Trigonal BAlPSb from first principles

BAlPSb was built from GaAlPSb (P3m1; itself made from AlSb by substitution) by replacing Ga by B.

Method
The geometry is from PBEsol (VASP, 520 eV cutoff) under symmetry constraints. Values from the machine-learned potential MACE-MPA-0 follow a separate relaxation.

Computing times, on virtual CPUs of a shared server
Method | k-points | One run
PBEsol (VASP) | 11×11×6 | 78 s on 1 CPU
HSE06 (VASP) | 6×6×3 | 16 min on 1 CPU
MACE-MPA-0 | n/a | under 1 s on 1 CPU
One run is the wall time to compute the 4-atom cell from scratch, at fixed geometry with those k-points, plus any analysis of its bands, orbitals and charges, which differs between methods.

An atom moved by 0.8 Å as the cell relaxed, so its bonds may not be those that it was built with. The cell's proportions changed by 56% as it relaxed. A machine-learned potential finds that this structure, once disturbed, distorts and gains at least 45 meV per atom. The density of states is a broadened average over interpolated bands, and can be 20% or more from the value at the Fermi level itself. The formation energy's elemental references include orthorhombic P. The Fermi velocity is from interpolated bands, which at times puts it 10 to 20% too low.

Properties
Property | PBEsol | MACE-MPA-0
Formation energy (eV/atom) | 0.057 | 0.078
Volume per atom (Å³) | 17.63 | 17.72
Bulk modulus (GPa) | n/a | 77
Density of states at E_F (states/eV per atom) | 0.35 | n/a
Highest phonon at Γ (cm⁻¹) | 836 | 549
Mean Fermi velocity (10⁵ m/s) | 8.8 | n/a

It has no band gap in PBEsol. Local-orbital PBE+D4 in the program CP2K has no result, as it failed a test of convergence.

Stability
At 0 K, PBEsol finds no imaginary vibration at the zone centre, though MACE-MPA-0 finds it unstable, with imaginary vibration in a supercell of 64 atoms (down to 109i cm⁻¹). In PBEsol it is unstable against its elements.

Structure
The crystal is trigonal (P3m1). Its primitive cell in extended XYZ format, in Å:
4
Lattice="3.1568 0 0 -1.5784 2.7338 0 0 0 8.1731" pbc="T T T"
Al 1.578 0.911 0.841
P 1.578 0.911 3.312
B 0 0 3.887
Sb 0 0 6.264